Relaxed structures: PtV2Te6

Sheets with different numbers of layers were taken from layered PtV2Te6, stacked as in the bulk. Each sheet stands free in vacuum, and its atoms and in-plane lattice relaxed.

PtV2Te6 (C2/m), spin-polarized, relaxed in r2SCAN+D3(BJ):
{"group": "C2/m", "cell": {"a": 13.795, "b": 3.848, "c": 9.026, "beta": 103.59}, "sites": [["Pt", "2a", 0, 0, 0], ["Te", "4i", 0.0394, 0, 0.307], ["Te", "4i", 0.1392, 0.5, 0.0485], ["Te", "4i", 0.1786, 0.5, 0.6515], ["V", "4i", 0.1857, 0.5, 0.3617]]}

PtV2Te6 (C2/m), spin-polarized, relaxed in rVV10:
{"group": "C2/m", "cell": {"a": 14.169, "b": 3.853, "c": 9.137, "beta": 103.31}, "sites": [["Pt", "2a", 0, 0, 0], ["Te", "4i", 0.0395, 0, 0.3099], ["Te", "4i", 0.1408, 0.5, 0.0488], ["Te", "4i", 0.1794, 0.5, 0.6528], ["V", "4i", 0.1851, 0.5, 0.3626]]}

A sheet of PtV2Te6 (C2/m), 1 layer, spin-polarized, relaxed in r2SCAN+D3(BJ):
9
Lattice="3.6809 0 0 -1.8404 9.8413 0 0 0 16.7576" pbc="T T F"
Te 1.84 5.437 6.53
Te 0 2.214 6.872
Te 0 8.638 6.861
V 0 6.292 8.331
Pt 0 0 8.379
V 1.84 3.549 8.426
Te 1.84 1.203 9.897
Te 1.84 7.627 9.885
Te 0 4.405 10.228

A sheet of PtV2Te6 (C2/m), 1 layer, spin-polarized, relaxed in rVV10:
9
Lattice="3.7583 0 0 -1.8792 9.9039 0 0 0 16.7576" pbc="T T F"
Te 1.879 5.484 6.511
Te 0 8.674 6.839
Te 0 2.271 6.852
V 0 6.317 8.341
Pt 0 0 8.379
V 1.879 3.587 8.416
Te 1.879 1.23 9.919
Te 1.879 7.633 9.906
Te 0 4.42 10.246

A sheet of PtV2Te6 (C2/m), 2 layers, spin-polarized, relaxed in r2SCAN+D3(BJ):
18
Lattice="3.7897 0 0 -1.8949 9.9526 0 0 0 22.9633" pbc="T T F"
Te 1.895 5.53 6.554
Te 0 2.277 7.009
Te 0 8.795 7.043
V 0 6.37 8.344
V 1.895 3.666 8.44
Pt 0 0.037 8.516
Te 1.895 1.304 9.893
Te 1.895 7.664 9.856
Te 0 4.469 10.189
Te 0 8.859 12.774
Te 0 2.071 13.071
Te 1.895 5.664 13.108
Pt 1.895 3.339 14.448
V 1.895 9.662 14.524
V 0 6.958 14.619
Te 0 4.533 15.92
Te 1.895 1.099 15.955
Te 1.895 7.798 16.41

A sheet of PtV2Te6 (C2/m), 2 layers, spin-polarized, relaxed in rVV10:
18
Lattice="3.8071 0 0 -1.9036 10.0895 0 0 0 22.9633" pbc="T T F"
Te 1.904 5.602 6.467
Te 0 2.327 6.897
Te 0 8.867 6.907
V 0 6.438 8.287
Pt 0 0.033 8.42
V 1.904 3.713 8.376
Te 1.904 7.763 9.808
Te 1.904 1.334 9.86
Te 0 4.544 10.168
Te 0 8.967 12.795
Te 0 2.088 13.103
Te 1.904 5.748 13.155
Pt 1.904 3.389 14.543
V 1.904 9.799 14.587
V 0 7.074 14.677
Te 1.904 1.095 16.066
Te 0 4.644 16.057
Te 1.904 7.909 16.497
